Relaxed structures: Ga3PO7

One point defect at a time was put into Ga3PO7: O vacancy (2-fold site); Ga vacancy. The perfect cell has 33 atoms. Its lattice was held, and the atoms relaxed.

Ga3PO7 (R3m), relaxed in PBE (Quantum ESPRESSO):
{"group": "R3m", "cell": {"a": 8.013, "c": 6.825}, "sites": [["Ga", "9b", 0.2032, 0.4064, 0.3802], ["O", "3a", 0, 0, 0.8907], ["O", "9b", 0.0811, 0.5406, 0.2752], ["O", "9b", 0.1065, 0.213, 0.1833], ["P", "3a", 0, 0, 0.1249]]}

A neutral O vacancy (2-fold site) in Ga3PO7 (R3m), 33-atom cell, relaxed in PBE (Quantum ESPRESSO):
32
Lattice="0 0 -6.8249 -4.0067 -6.9398 0 -4.0067 6.9398 0" pbc="T T T"
Ga -4.007 0.496 -6.536
Ga -5.552 3.237 -6.498
Ga -2.461 3.237 -6.498
P -4.007 6.921 -6.001
O -6.74 -0.8 -5.636
O -1.274 -0.8 -5.636
O -4.007 -5.517 -5.492
O -4.007 2.567 -5.153
O -5.506 -3.175 -4.95
O -2.508 -3.175 -4.95
O -4.007 -0.48 -4.927
Ga -5.553 -1.39 -4.274
Ga -2.46 -1.39 -4.274
Ga -4.007 -4.128 -4.208
P -4.007 2.511 -3.535
O -5.289 1.716 -3.172
O -2.724 1.716 -3.172
O -4.007 -2.316 -3.028
O -4.007 -5.208 -2.665
O -6.545 -0.953 -2.735
O -1.469 -0.953 -2.735
Ga -4.007 4.768 -2.283
Ga -6.483 0.844 -1.921
Ga -1.53 0.844 -1.921
P -4.007 -2.327 -1.432
O -5.284 -3.06 -1.021
O -2.73 -3.06 -1.021
O -4.007 -0.838 -1.046
O -4.007 -6.88 -0.757
O -4.007 4.011 -0.519
O -5.528 1.426 -0.336
O -2.486 1.426 -0.336

A neutral Ga vacancy in Ga3PO7 (R3m), 33-atom cell, spin-polarized, relaxed in PBE (Quantum ESPRESSO):
32
Lattice="0 0 -6.8249 -4.0067 -6.9398 0 -4.0067 6.9398 0" pbc="T T T"
Ga -4.007 0.535 -6.544
Ga -5.599 3.239 -6.522
Ga -2.415 3.239 -6.522
P -4.007 6.881 -6.026
O -6.742 -0.867 -5.692
O -1.271 -0.867 -5.692
O -4.007 -5.604 -5.405
O -4.007 2.325 -5.226
O -4.007 -0.565 -5.028
O -5.512 -3.221 -4.946
O -2.501 -3.221 -4.946
Ga -5.558 -1.417 -4.309
Ga -2.455 -1.417 -4.309
Ga -4.007 -4.141 -4.204
P -4.007 2.308 -3.646
O -5.305 1.606 -3.234
O -2.708 1.606 -3.234
O -4.007 -2.316 -3.051
O -4.007 3.735 -3.059
O -6.392 -0.814 -2.774
O -1.621 -0.814 -2.774
O -4.007 -5.152 -2.629
Ga -6.508 0.854 -1.903
Ga -1.505 0.854 -1.903
P -4.007 -2.276 -1.456
O -4.007 -0.767 -1.123
O -5.277 -2.991 -1.013
O -2.736 -2.991 -1.013
O -4.007 -6.821 -0.756
O -5.532 1.46 -0.379
O -2.482 1.46 -0.379
O -4.007 4.088 -0.311
